Relaxed structures: Y4Zn3In

In Y4Zn3In, one In atom in 4 was replaced by Al, Hg or Pb. All runs used one cell of 32 atoms, in which the atoms and the lattice relaxed.

Y4Zn3In (R-3m), relaxed in HSE06:
{"group": "R-3m", "cell": {"a": 5.134, "c": 25.244}, "sites": [["In", "3b", 0, 0, 0.5], ["Y", "6c", 0, 0, 0.121], ["Y", "6c", 0, 0, 0.3712], ["Zn", "3a", 0, 0, 0], ["Zn", "6c", 0, 0, 0.251]]}

Al substituting for In in Y4Zn3In (R-3m), 1 in 4, relaxed in r2SCAN:
{"group": "R-3m", "cell": {"a": 10.199, "c": 25.019}, "sites": [["Al", "3b", 0, 0, 0.5], ["In", "9d", 0, 0.5, 0.5], ["Y", "6c", 0, 0, 0.1207], ["Y", "6c", 0, 0, 0.3728], ["Y", "18h", 0.0011, 0.5005, 0.3708], ["Y", "18h", 0.0062, 0.5031, 0.1214], ["Zn", "3a", 0, 0, 0], ["Zn", "6c", 0, 0, 0.2496], ["Zn", "9e", 0, 0.5, 0], ["Zn", "18h", 0.0012, 0.5006, 0.2496]]}

Al substituting for In in Y4Zn3In (R-3m), 1 in 4, relaxed in PBEsol:
{"group": "R-3m", "cell": {"a": 10.078, "c": 24.724}, "sites": [["Al", "3a", 0, 0, 0], ["In", "9e", 0, 0.5, 0], ["Y", "6c", 0, 0, 0.1271], ["Y", "6c", 0, 0, 0.3794], ["Y", "18h", 0.0008, 0.5004, 0.8707], ["Y", "18h", 0.0064, 0.5032, 0.6214], ["Zn", "3b", 0, 0, 0.5], ["Zn", "6c", 0, 0, 0.2508], ["Zn", "9d", 0, 0.5, 0.5], ["Zn", "18h", 0.0009, 0.5005, 0.7492]]}

Al substituting for In in Y4Zn3In (R-3m), 1 in 4, relaxed in HSE06:
{"group": "R-3m", "cell": {"a": 10.245, "c": 25.146}, "sites": [["Al", "3a", 0, 0, 0], ["In", "9e", 0, 0.5, 0], ["Y", "6c", 0, 0, 0.1266], ["Y", "6c", 0, 0, 0.3788], ["Y", "18h", 0.0011, 0.5006, 0.8714], ["Y", "18h", 0.0065, 0.5033, 0.6219], ["Zn", "3b", 0, 0, 0.5], ["Zn", "6c", 0, 0, 0.2496], ["Zn", "9d", 0, 0.5, 0.5], ["Zn", "18h", 0.0013, 0.5006, 0.7505]]}

Hg substituting for In in Y4Zn3In (R-3m), 1 in 4, relaxed in r2SCAN:
{"group": "R-3m", "cell": {"a": 10.213, "c": 25.093}, "sites": [["Hg", "3b", 0, 0, 0.5], ["In", "9d", 0, 0.5, 0.5], ["Y", "6c", 0, 0, 0.121], ["Y", "6c", 0, 0, 0.3715], ["Y", "18h", 0.0018, 0.5009, 0.3709], ["Y", "18h", 0.004, 0.502, 0.1209], ["Zn", "3a", 0, 0, 0], ["Zn", "6c", 0, 0, 0.2499], ["Zn", "9e", 0, 0.5, 0], ["Zn", "18h", 0.003, 0.5015, 0.7492]]}

Hg substituting for In in Y4Zn3In (R-3m), 1 in 4, relaxed in PBEsol:
{"group": "R-3m", "cell": {"a": 10.09, "c": 24.803}, "sites": [["Hg", "3b", 0, 0, 0.5], ["In", "9d", 0, 0.5, 0.5], ["Y", "6c", 0, 0, 0.1209], ["Y", "6c", 0, 0, 0.3712], ["Y", "18h", 0.0016, 0.5008, 0.3709], ["Y", "18h", 0.0036, 0.5018, 0.1208], ["Zn", "3a", 0, 0, 0], ["Zn", "6c", 0, 0, 0.2493], ["Zn", "9e", 0, 0.5, 0], ["Zn", "18h", 0.0031, 0.5016, 0.7496]]}

Hg substituting for In in Y4Zn3In (R-3m), 1 in 4, relaxed in HSE06:
{"group": "R-3m", "cell": {"a": 10.262, "c": 25.224}, "sites": [["Hg", "3b", 0, 0, 0.5], ["In", "9d", 0, 0.5, 0.5], ["Y", "6c", 0, 0, 0.1215], ["Y", "6c", 0, 0, 0.3721], ["Y", "18h", 0.0017, 0.5008, 0.3715], ["Y", "18h", 0.0037, 0.5018, 0.1214], ["Zn", "3a", 0, 0, 0], ["Zn", "6c", 0, 0, 0.2507], ["Zn", "9e", 0, 0.5, 0], ["Zn", "18h", 0.0026, 0.5013, 0.7485]]}

Pb substituting for In in Y4Zn3In (R-3m), 1 in 4, relaxed in r2SCAN:
{"group": "R-3m", "cell": {"a": 10.23, "c": 25.187}, "sites": [["In", "9e", 0, 0.5, 0], ["Pb", "3a", 0, 0, 0], ["Y", "6c", 0, 0, 0.1303], ["Y", "6c", 0, 0, 0.3793], ["Y", "18h", 0, 0.5, 0.1292], ["Y", "18h", 0.002, 0.501, 0.3799], ["Zn", "3b", 0, 0, 0.5], ["Zn", "6c", 0, 0, 0.2499], ["Zn", "9d", 0, 0.5, 0.5], ["Zn", "18h", 0.0057, 0.5029, 0.2483]]}

Pb substituting for In in Y4Zn3In (R-3m), 1 in 4, relaxed in PBEsol:
{"group": "R-3m", "cell": {"a": 10.109, "c": 24.887}, "sites": [["In", "9e", 0, 0.5, 0], ["Pb", "3a", 0, 0, 0], ["Y", "6c", 0, 0, 0.1304], ["Y", "6c", 0, 0, 0.3793], ["Y", "18h", 0.0001, 0.5, 0.1293], ["Y", "18h", 0.0023, 0.5011, 0.3799], ["Zn", "3b", 0, 0, 0.5], ["Zn", "6c", 0, 0, 0.2503], ["Zn", "9d", 0, 0.5, 0.5], ["Zn", "18h", 0.0049, 0.5024, 0.2491]]}

Pb substituting for In in Y4Zn3In (R-3m), 1 in 4, relaxed in HSE06:
{"group": "R-3m", "cell": {"a": 10.272, "c": 25.326}, "sites": [["In", "9d", 0, 0.5, 0.5], ["Pb", "3b", 0, 0, 0.5], ["Y", "6c", 0, 0, 0.1211], ["Y", "6c", 0, 0, 0.3702], ["Y", "18h", 0.0001, 0.5001, 0.6287], ["Y", "18h", 0.002, 0.501, 0.8794], ["Zn", "3a", 0, 0, 0], ["Zn", "6c", 0, 0, 0.2512], ["Zn", "9e", 0, 0.5, 0], ["Zn", "18h", 0.0058, 0.5029, 0.7473]]}
